Relaxed structures: InGa7P8

In InGa7P8, one Ga atom in 21 (site 3 of 7) was replaced by Al or Si. All runs used one cell of 48 atoms, in which the atoms and the lattice relaxed.

InGa7P8 (R3m), relaxed in r2SCAN+D3(BJ):
{"group": "R3m", "cell": {"a": 3.874, "c": 76.161}, "sites": [["Ga", "3a", 0, 0, 0.1229], ["Ga", "3a", 0, 0, 0.2514], ["Ga", "3a", 0, 0, 0.3743], ["Ga", "3a", 0, 0, 0.6257], ["Ga", "3a", 0, 0, 0.7486], ["Ga", "3a", 0, 0, 0.8771], ["Ga", "3a", 0, 0, 0], ["In", "3a", 0, 0, 0.4996], ["P", "3a", 0, 0, 0.092], ["P", "3a", 0, 0, 0.2205], ["P", "3a", 0, 0, 0.3434], ["P", "3a", 0, 0, 0.4664], ["P", "3a", 0, 0, 0.5948], ["P", "3a", 0, 0, 0.7177], ["P", "3a", 0, 0, 0.8464], ["P", "3a", 0, 0, 0.9691]]}

Al substituting for Ga (site 3 of 7) in InGa7P8 (R3m), 1 in 21, relaxed in r2SCAN:
48
Lattice="0 6.7433 0 -5.8399 3.3716 0.0001 -1.9469 1.124 25.5032" pbc="T T T"
Ga 0 0 -0.001
Ga -1.947 3.372 -0.001
Ga -3.893 6.743 -0.001
P -5.839 3.372 2.36
P -1.947 3.372 2.36
P -3.893 6.742 2.36
Ga -5.842 5.621 3.134
Ga -1.945 5.621 3.134
Ga -3.893 8.989 3.134
P -5.842 5.621 5.497
P -1.945 5.621 5.497
P -3.893 8.989 5.497
Ga -1.947 1.124 6.271
Al -3.893 4.496 6.271
Ga -5.84 7.867 6.272
P -1.947 1.124 8.635
P -3.893 4.496 8.636
P -5.84 7.867 8.635
Ga -5.84 3.371 9.408
Ga -1.946 3.371 9.408
Ga -3.893 6.744 9.408
P -1.946 3.371 11.754
P -3.893 6.744 11.754
P -5.841 10.114 11.755
In -3.893 2.249 12.778
In -5.839 5.619 12.778
In -1.947 5.619 12.778
P -3.893 2.248 15.324
P -5.84 5.619 15.324
P -1.947 5.619 15.324
Ga -1.947 1.124 16.099
Ga -3.893 4.496 16.1
Ga -5.84 7.867 16.099
P -1.947 1.124 18.461
P -3.893 4.496 18.462
P -5.84 7.867 18.461
Ga -5.84 3.372 19.234
Ga -1.947 3.372 19.234
Ga -3.893 6.743 19.234
P -5.84 3.372 21.595
P -1.947 3.372 21.595
P -3.893 6.743 21.595
Ga -3.893 2.248 22.368
Ga -5.84 5.62 22.368
Ga -1.947 5.62 22.368
P -3.894 2.248 24.73
P -5.84 5.62 24.729
P -1.947 5.62 24.73

Al substituting for Ga (site 3 of 7) in InGa7P8 (R3m), 1 in 21, relaxed in PBEsol:
48
Lattice="0 6.7256 0.0001 -5.8245 3.3628 0.0001 -1.9419 1.1212 25.4319" pbc="T T T"
Ga 0 0 -0.002
Ga -1.942 3.363 -0.002
Ga -3.883 6.725 -0.002
P -5.824 3.363 2.354
P -1.942 3.363 2.354
P -3.883 6.724 2.354
Ga -5.827 5.606 3.125
Ga -1.939 5.606 3.125
Ga -3.883 8.965 3.125
P -5.829 5.607 5.483
P -1.937 5.607 5.482
P -3.883 8.962 5.483
Ga -1.942 1.121 6.256
Al -3.883 4.484 6.254
Ga -5.825 7.847 6.256
P -1.942 1.121 8.613
P -3.883 4.484 8.617
P -5.825 7.847 8.614
Ga -1.941 3.362 9.384
Ga -3.883 6.727 9.384
Ga -5.825 10.088 9.384
P -1.94 3.362 11.725
P -3.883 6.727 11.725
P -5.826 10.088 11.725
In -3.883 2.243 12.746
In -5.824 5.604 12.746
In -1.943 5.604 12.746
P -3.883 2.242 15.279
P -5.825 5.605 15.279
P -1.942 5.605 15.279
Ga -1.942 1.121 16.051
Ga -3.883 4.484 16.052
Ga -5.825 7.847 16.051
P -1.942 1.121 18.408
P -3.883 4.484 18.408
P -5.825 7.847 18.408
Ga -5.825 3.363 19.178
Ga -1.942 3.363 19.178
Ga -3.883 6.726 19.178
P -5.825 3.363 21.534
P -1.942 3.363 21.534
P -3.883 6.726 21.534
Ga -3.883 2.242 22.304
Ga -5.825 5.605 22.304
Ga -1.942 5.605 22.304
P -3.883 2.242 24.66
P -5.825 5.605 24.659
P -1.942 5.605 24.66

Al substituting for Ga (site 3 of 7) in InGa7P8 (R3m), 1 in 21, relaxed in HSE06:
48
Lattice="0 6.7577 0 -5.8523 3.3788 0.0001 -1.951 1.1264 25.5406" pbc="T T T"
Ga 0 0 0
Ga -1.951 3.379 0
Ga -3.902 6.758 0
P -5.852 3.379 2.367
P -1.951 3.379 2.367
P -3.902 6.757 2.367
Ga -5.853 5.632 3.142
Ga -1.95 5.632 3.142
Ga -3.902 9.009 3.142
P -3.902 2.254 5.511
P -5.851 5.631 5.511
P -1.952 5.631 5.511
Ga -1.951 1.126 6.285
Al -3.902 4.505 6.285
Ga -5.852 7.884 6.285
P -1.951 1.126 8.654
P -3.902 4.505 8.652
P -5.852 7.884 8.654
Ga -5.852 3.379 9.426
Ga -1.951 3.379 9.426
Ga -3.902 6.758 9.426
P -5.853 3.379 11.781
P -1.95 3.379 11.781
P -3.902 6.758 11.781
In -3.902 2.253 12.793
In -5.852 5.631 12.793
In -1.951 5.631 12.793
P -3.902 2.253 15.338
P -5.852 5.631 15.338
P -1.951 5.631 15.338
Ga -1.951 1.126 16.115
Ga -3.902 4.505 16.115
Ga -5.852 7.884 16.115
P -1.951 1.126 18.483
P -3.902 4.505 18.483
P -5.852 7.884 18.483
Ga -5.852 3.379 19.257
Ga -1.951 3.379 19.257
Ga -3.902 6.758 19.257
P -5.853 3.379 21.624
P -1.951 3.379 21.624
P -3.902 6.758 21.624
Ga -3.902 2.253 22.399
Ga -5.852 5.631 22.399
Ga -1.951 5.631 22.399
P -3.902 2.253 24.766
P -5.852 5.631 24.766
P -1.951 5.631 24.766

Si substituting for Ga (site 3 of 7) in InGa7P8 (R3m), 1 in 21, relaxed in r2SCAN:
48
Lattice="0.0012 6.7481 0.0039 -5.8422 3.373 0.0077 -1.9725 1.1388 25.3797" pbc="T T T"
Ga -1.939 3.369 0.021
Ga -0.001 6.744 0.021
Ga -3.891 6.751 0.025
P -1.931 3.365 2.391
P -3.893 6.763 2.395
P -5.854 10.113 2.399
Ga -3.892 2.271 3.134
Ga -5.818 5.609 3.138
Ga -1.965 5.609 3.134
P -3.896 2.332 5.515
P -5.777 5.585 5.518
P -2.02 5.582 5.515
Si -3.903 4.503 6.244
Ga -1.951 7.873 6.246
Ga -5.844 7.875 6.25
P -3.902 4.502 8.513
P -1.953 1.127 8.582
P -5.847 7.875 8.59
Ga -1.944 3.372 9.325
Ga -3.898 6.762 9.331
Ga -5.855 10.117 9.335
P -5.849 3.391 11.67
P -1.979 3.392 11.663
P -3.913 6.745 11.67
In -5.87 5.639 12.701
In -1.955 5.639 12.698
In -3.911 8.996 12.702
P -5.863 5.635 15.243
P -1.965 5.635 15.24
P -3.913 9.006 15.244
Ga -1.965 1.134 16.014
Ga -3.912 4.508 16.013
Ga -5.859 7.882 16.022
P -1.97 1.137 18.373
P -3.916 4.511 18.374
P -5.864 7.885 18.381
Ga -5.863 3.387 19.149
Ga -1.968 3.386 19.145
Ga -3.916 6.759 19.149
P -5.863 3.387 21.511
P -1.967 3.385 21.507
P -3.916 6.759 21.511
Ga -3.914 2.26 22.27
Ga -5.862 5.634 22.284
Ga -1.966 5.634 22.27
P -3.918 2.262 24.634
P -1.969 5.636 24.634
P -5.864 5.635 24.651

Si substituting for Ga (site 3 of 7) in InGa7P8 (R3m), 1 in 21, relaxed in PBEsol:
48
Lattice="0.0048 6.739 0.002 -5.8289 3.3653 0.0039 -1.9557 1.1291 25.303" pbc="T T T"
Ga -1.936 3.365 0.01
Ga -3.883 6.742 0.013
Ga 0 6.736 0.011
P -1.927 3.36 2.378
P -3.883 6.753 2.381
P -5.839 10.097 2.383
Ga -3.884 2.268 3.113
Ga -5.804 5.598 3.115
Ga -1.96 5.601 3.113
P -3.889 2.319 5.491
P -5.767 5.577 5.493
P -2.007 5.579 5.491
Ga -1.945 1.123 6.233
Si -3.887 4.492 6.222
Ga -5.828 7.859 6.237
P -3.886 4.491 8.493
P -1.944 1.122 8.566
P -5.827 7.859 8.57
Ga -1.933 3.363 9.3
Ga -3.881 6.746 9.303
Ga -5.832 10.098 9.305
P -5.827 3.379 11.637
P -1.965 3.382 11.634
P -3.894 6.728 11.637
In -5.847 5.623 12.664
In -1.939 5.625 12.662
In -3.89 8.976 12.664
P -5.839 5.618 15.194
P -1.947 5.621 15.191
P -3.89 8.985 15.193
Ga -1.95 1.126 15.964
Ga -3.891 4.494 15.959
Ga -5.833 7.862 15.968
P -3.896 4.497 18.316
P -5.838 7.866 18.322
P -1.951 7.868 18.32
Ga -5.84 3.373 19.086
Ga -1.952 3.374 19.084
Ga -3.895 6.742 19.086
P -5.84 3.374 21.444
P -1.952 3.374 21.442
P -3.895 6.742 21.444
Ga -3.895 2.249 22.198
Ga -5.837 5.617 22.211
Ga -1.949 5.62 22.198
P -3.9 2.251 24.557
P -5.841 5.619 24.575
P -1.953 5.622 24.557

Si substituting for Ga (site 3 of 7) in InGa7P8 (R3m), 1 in 21, relaxed in r2SCAN+D3(BJ):
48
Lattice="-0.0026 6.7094 0.0029 -5.8143 3.3569 0.0057 -1.9566 1.1297 25.2711" pbc="T T T"
Ga -1.932 3.352 0.025
Ga -3.876 6.715 0.028
Ga -0.005 6.706 0.025
P -1.922 3.346 2.382
P -3.876 6.725 2.386
P -5.829 10.057 2.389
Ga -3.874 2.26 3.124
Ga -5.794 5.581 3.128
Ga -1.957 5.579 3.124
P -3.874 2.318 5.491
P -2.008 5.55 5.491
P -5.749 5.555 5.493
Si -3.884 4.479 6.216
Ga -5.817 7.832 6.217
Ga -1.943 7.828 6.214
P -1.941 1.12 8.541
P -3.881 4.477 8.474
P -5.819 7.832 8.547
Ga -1.935 3.353 9.28
Ga -3.881 6.723 9.284
Ga -5.829 10.062 9.287
P -5.818 3.374 11.613
P -1.969 3.373 11.607
P -3.894 6.706 11.613
In -5.843 5.61 12.646
In -1.946 5.607 12.643
In -3.895 8.945 12.646
P -5.831 5.602 15.175
P -1.952 5.6 15.173
P -3.892 8.954 15.176
Ga -1.951 1.126 15.944
Ga -3.891 4.482 15.943
Ga -5.829 7.837 15.95
P -1.956 1.129 18.294
P -3.894 4.484 18.292
P -5.833 7.84 18.299
Ga -5.831 3.368 19.065
Ga -1.956 3.365 19.062
Ga -3.896 6.72 19.065
P -5.829 3.367 21.417
P -1.953 3.364 21.414
P -3.894 6.718 21.417
Ga -3.89 2.246 22.178
Ga -5.83 5.602 22.19
Ga -1.954 5.6 22.178
P -3.893 2.247 24.529
P -5.831 5.603 24.545
P -1.956 5.601 24.529

Si substituting for Ga (site 3 of 7) in InGa7P8 (R3m), 1 in 21, relaxed in HSE06:
48
Lattice="0.0134 6.771 -0.0044 -5.8437 3.3739 -0.0088 -1.9192 1.108 25.3961" pbc="T T T"
Ga -1.944 3.382 0.016
Ga -3.892 6.773 0.01
Ga 0.003 6.771 0.015
P -1.933 3.376 2.392
P -3.89 6.782 2.385
P -5.848 10.138 2.381
Ga -3.898 2.274 3.135
Ga -5.818 5.618 3.13
Ga -1.962 5.628 3.135
P -3.903 2.329 5.519
P -5.759 5.585 5.515
P -2.011 5.605 5.519
Ga -1.94 1.123 6.245
Si -3.879 4.499 6.236
Ga -5.83 7.881 6.236
P -3.881 4.5 8.507
P -1.938 1.12 8.59
P -5.826 7.881 8.581
Ga -1.921 3.368 9.33
Ga -3.874 6.765 9.321
Ga -5.826 10.133 9.316
P -5.811 3.369 11.669
P -1.935 3.377 11.678
P -3.867 6.737 11.669
In -5.824 5.622 12.688
In -1.906 5.631 12.691
In -3.859 8.995 12.687
P -5.819 5.619 15.228
P -1.915 5.627 15.231
P -3.861 9.005 15.227
Ga -1.924 1.111 16.013
Ga -3.867 4.492 16.003
Ga -5.811 7.874 16.004
P -1.928 1.112 18.378
P -3.87 4.494 18.37
P -5.814 7.876 18.37
Ga -5.821 3.362 19.142
Ga -1.921 3.368 19.147
Ga -3.865 6.749 19.142
P -5.822 3.363 21.51
P -1.92 3.368 21.514
P -3.866 6.75 21.51
Ga -3.872 2.235 22.275
Ga -5.815 5.617 22.281
Ga -1.915 5.625 22.275
P -3.874 2.237 24.645
P -1.918 5.626 24.645
P -5.818 5.619 24.655
